Tetragonal Cd5SSe4 from first principles

The starting structure is that of CdSe (F-43m), with 1/5 of the Se replaced by S in one ordered arrangement.

Our DFT code relaxed the cell in r2SCAN, with our DFT code's soft PAW datasets, plane waves to 500 eV, Gaussian smearing of 0.02 eV. That geometry also served for the hybrid HSE06 (VASP).

Computing times, on virtual CPUs of a shared AMD EPYC server
Method | k-points | One run
r2SCAN (our DFT code) | 5×5×5 | 95 s on 1 CPU
SCAN+rVV10 (VASP) | 5×5×5 | not given
r2SCAN+D3(BJ)-ATM (our DFT code) | 5×5×5 | 75 s on 1 CPU
HSE06 (VASP) | 3×3×3 | not given
HISS (our DFT code) | 3×3×3 | 79 s on 2 CPUs
One run is the wall time to compute the 10-atom cell from scratch, at fixed geometry with those k-points, plus any analysis of its bands, orbitals and charges, which differs between methods.

The formation energy's elemental references include the S8 molecule. For the thermal conductivity, force constants were fitted to randomly displaced supercells, with k-meshes of their own, for the phonons' Boltzmann equation with three-phonon, four-phonon and isotope scattering. The crystal is perfect, ordered and at its 0 K volume, and conduction and scattering by electrons are left out. With r2SCAN or PBEsol, half of about 90 measured crystals came within a fifth and nine in ten within a factor of 2, not counting the softest and most anharmonic, for which no value is given. A random alloy can conduct several times less than an ordered one, and tens of times less if its masses differ widely. A learned potential lacks long-range dipole forces, and is typically 10 to 25% from DFT.

Method | Band gap (eV) | Formation energy (eV/atom) | Volume per atom (Å³) | Mean lattice thermal conductivity at 300 K (W/(m K))
r2SCAN | 1.13 | −0.774 | 28.11 | 8.0
HSE06 | 1.61 | n/a | n/a | n/a

In r2SCAN the gap is direct; the valence edge is mainly Se p; the conduction edge is mainly Cd s and Se s. PBEsol+D3(BJ) in the program VASP disagrees on the band gap, giving 0.53 eV. PBEsol in our DFT code disagrees on the band gap, giving 0.58 eV.

At 0 K, r2SCAN finds no imaginary vibration at the zone centre.

The crystal is tetragonal (I-4). Its primitive cell in JSON:
{"lattice_angstrom": [[-4.8073, 4.8073, 3.0409], [4.8073, -4.8073, 3.0409], [4.8073, 4.8073, -3.0409]], "species": ["S", "Se", "Se", "Se", "Se", "Cd", "Cd", "Cd", "Cd", "Cd"], "fractional": [[0.0, 0.0, 0.0], [0.3994, 0.2022, 0.6018], [0.2024, 0.6006, 0.8027], [0.7978, 0.3996, 0.1973], [0.6004, 0.7976, 0.3982], [0.5644, 0.6626, 0.7082], [0.3374, 0.0456, 0.9019], [0.1438, 0.4356, 0.0981], [0.9544, 0.8562, 0.2918], [0.75, 0.25, 0.5]]}